Relaxed structures: Ti2BSn

One point defect at a time was put into Ti2BSn: B vacancy; Ti vacancy; Ti interstitial. The perfect cell has 32 atoms. Its lattice was held, and the atoms relaxed.

Ti2BSn (P63/mmc), relaxed in PBEsol (VASP):
{"group": "P6_3/mmc", "cell": {"a": 3.223, "c": 13.852}, "sites": [["B", "2a", 0, 0, 0], ["Sn", "2c", "1/3", "2/3", 0.25], ["Ti", "4f", "1/3", "2/3", 0.5837]]}

A neutral B vacancy in Ti2BSn (P63/mmc), 32-atom cell, relaxed in PBEsol (VASP):
{"group": "P-3m1", "cell": {"a": 6.446, "c": 13.852}, "sites": [["B", "1b", 0, 0, 0.5], ["B", "3e", 0, 0.5, 0], ["B", "3f", 0, 0.5, 0.5], ["Sn", "2d", "1/3", "2/3", 0.2501], ["Sn", "6i", 0.166, 0.332, 0.7504], ["Ti", "2d", "1/3", "2/3", 0.584], ["Ti", "2d", "1/3", "2/3", 0.9152], ["Ti", "6i", 0.1667, 0.3333, 0.4162], ["Ti", "6i", 0.1707, 0.3414, 0.0836]]}

A neutral Ti vacancy in Ti2BSn (P63/mmc), 32-atom cell, relaxed in PBEsol (VASP):
{"group": "P3m1", "cell": {"a": 6.446, "c": 13.852}, "sites": [["B", "1b", "1/3", "2/3", 0.5004], ["B", "1b", "1/3", "2/3", 0.9981], ["B", "3d", 0.3164, 0.1582, 0.0036], ["B", "3d", 0.3332, 0.1666, 0.4999], ["Sn", "1a", 0, 0, 0.7491], ["Sn", "1c", "2/3", "1/3", 0.2482], ["Sn", "3d", 0.1634, 0.3269, 0.2477], ["Sn", "3d", 0.5016, 0.0032, 0.7502], ["Ti", "1a", 0, 0, 0.4158], ["Ti", "1c", "2/3", "1/3", 0.5833], ["Ti", "1c", "2/3", "1/3", 0.9231], ["Ti", "3d", 0.0002, 0.5001, 0.4158], ["Ti", "3d", 0.0067, 0.5033, 0.0844], ["Ti", "3d", 0.1667, 0.3334, 0.5839], ["Ti", "3d", 0.1676, 0.3353, 0.9139]]}

A neutral Ti interstitial in Ti2BSn (P63/mmc), 32-atom cell, relaxed in PBEsol (VASP):
33
Lattice="6.4463 0 0 -3.2231 5.5827 0 0 0 13.852" pbc="T T T"
Ti 0 1.929 1.145
Ti -1.677 4.731 1.08
Ti 1.677 4.731 1.08
Ti 3.223 1.889 1.168
Sn 0 4.379 3.154
Sn 1.496 1.121 3.467
Sn 4.95 1.121 3.467
Sn 3.223 3.736 3.482
Ti 0 2.961 5.226
Ti 3.223 1.763 5.757
Ti -1.723 4.631 5.851
Ti 1.723 4.631 5.851
Ti 0 1.179 5.996
B 1.551 2.631 6.89
B 4.895 2.631 6.89
B 0 5.442 6.949
B 3.223 5.258 7.312
Ti 0 3.588 8.118
Ti 1.67 0.79 8.185
Ti 4.777 0.79 8.185
Ti 3.223 3.393 8.154
Sn 0 1.795 10.406
Sn -1.607 4.552 10.41
Sn 1.607 4.552 10.41
Sn 3.223 1.763 10.461
Ti 1.624 0.97 12.668
Ti 4.822 0.97 12.668
Ti 0 3.741 12.69
Ti 3.223 3.742 12.676
B 3.223 0.037 13.82
B 0 0.078 13.785
B -1.622 2.829 13.85
B 1.622 2.829 13.85
